Relaxed structures: Ga2BAs3

In Ga2BAs3, every Ga atom was replaced by Al or In. Each began in the structure of Ga2BAs3, and the atoms and the lattice relaxed within its symmetry.

Ga2BAs3 (I-4m2), relaxed in PBEsol (GPAW):
{"group": "I-4m2", "cell": {"a": 3.774, "c": 16.541}, "sites": [["As", "2c", 0, 0.5, 0.25], ["As", "4f", 0, 0.5, 0.5675], ["B", "2a", 0, 0, 0], ["Ga", "4e", 0, 0, 0.3406]]}

Ga2BAs3 (I-4m2), relaxed in PBE (CP2K):
{"group": "I-4m2", "cell": {"a": 3.82, "c": 16.703}, "sites": [["As", "2c", 0, 0.5, 0.25], ["As", "4f", 0, 0.5, 0.5681], ["B", "2a", 0, 0, 0], ["Ga", "4e", 0, 0, 0.3402]]}

Al2BAs3 (I-4m2), relaxed in PBE (CP2K):
{"group": "I-4m2", "cell": {"a": 3.808, "c": 16.743}, "sites": [["Al", "4e", 0, 0, 0.3401], ["As", "2c", 0, 0.5, 0.25], ["As", "4f", 0, 0.5, 0.5684], ["B", "2a", 0, 0, 0]]}

In2BAs3 (I-4m2), relaxed in PBEsol (GPAW) (doubtful):
{"group": "I-4m2", "cell": {"a": 3.913, "c": 17.725}, "sites": [["As", "2c", 0, 0.5, 0.25], ["As", "4f", 0, 0.5, 0.5605], ["B", "2a", 0, 0, 0], ["In", "4e", 0, 0, 0.3437]]}

In2BAs3 (I-4m2), relaxed in PBE (CP2K):
{"group": "I-4m2", "cell": {"a": 3.985, "c": 18.056}, "sites": [["As", "2c", 0, 0.5, 0.25], ["As", "4f", 0, 0.5, 0.5605], ["B", "2a", 0, 0, 0], ["In", "4e", 0, 0, 0.3438]]}

In2BAs3 (I-4m2), held on the lattice of Ga2BAs3, relaxed in PBEsol (GPAW):
{"group": "I-4m2", "cell": {"a": 3.778, "c": 16.509}, "sites": [["As", "2c", 0, 0.5, 0.25], ["As", "4f", 0, 0.5, 0.5582], ["B", "2a", 0, 0, 0], ["In", "4e", 0, 0, 0.3448]]}

In2BAs3 (I-4m2), held on the lattice of Ga2BAs3, relaxed in PBE (CP2K):
{"group": "I-4m2", "cell": {"a": 3.824, "c": 16.676}, "sites": [["As", "2c", 0, 0.5, 0.25], ["As", "4f", 0, 0.5, 0.5579], ["B", "2a", 0, 0, 0], ["In", "4e", 0, 0, 0.345]]}
